Trigonal InGa2YN4 from first principles

This crystal was modelled from InGa2AlN4 (P3m1; itself made from AlN by substitution) by replacing Al by Y.

Our DFT code relaxed the cell in PBEsol, with our DFT code's soft PAW datasets, plane waves to 420 eV, Gaussian smearing of 0.02 eV. That geometry also served for G0W0@PBE (VASP). A copy was also relaxed with the machine-learned potential PET-MAD-S 1.6.

Computing times, on virtual CPUs of a shared Intel Xeon (Granite Rapids) server
Method | k-points | One run
PBEsol (our DFT code) | 9×9×3 | 54 s on 1 CPU
r2SCAN (our DFT code) | 9×9×3 | 32 s on 1 CPU
HSEsol (our DFT code) | 5×5×1 | 51 s on 1 CPU
G0W0@PBE (VASP) | 4×4×1 | not given
PET-MAD-S 1.6 | n/a | under 1 s on 1 CPU
One run is the wall time to compute the 8-atom cell from scratch, at fixed geometry with those k-points, plus any analysis of its bands, orbitals and charges, which differs between methods.

The G0W0@PBE gap is rough, as its k-mesh is coarse.

Property | PBEsol | G0W0@PBE | PET-MAD-S 1.6
Band gap (eV) | 0.77 | 1.48 | n/a
Formation energy (eV/atom) | −0.547 | n/a | −0.657
Volume per atom (Å³) | 13.96 | n/a | 14.08
Bulk modulus (GPa) | 142 | n/a | 143
Harmonic-mean electron mass (m_e) | 0.129 | n/a | n/a

In PBEsol the gap is nearly direct; the valence edge is mainly N p; the conduction edge is mainly N s and Ga s. The tight-binding model GFN1-xTB has no result, as it failed a test of convergence.

At 0 K, PBEsol finds no imaginary vibration at the zone centre.

data_InGa2YN4
_symmetry_space_group_name_H-M 'P3m1'
_symmetry_Int_Tables_number 156
_cell_length_a 3.41
_cell_length_b 3.41
_cell_length_c 11.09
_cell_angle_alpha 90
_cell_angle_beta 90
_cell_angle_gamma 120
loop_
_atom_site_label
_atom_site_fract_x
_atom_site_fract_y
_atom_site_fract_z
N1 0.3333 0.6667 0.4436
N2 0 0 0.2158
N3 0.3333 0.6667 0.9294
N4 0 0 0.6671
Y1 0 0 0.0084
Ga1 0.3333 0.6667 0.2678
Ga2 0 0 0.4923
In1 0.3333 0.6667 0.7355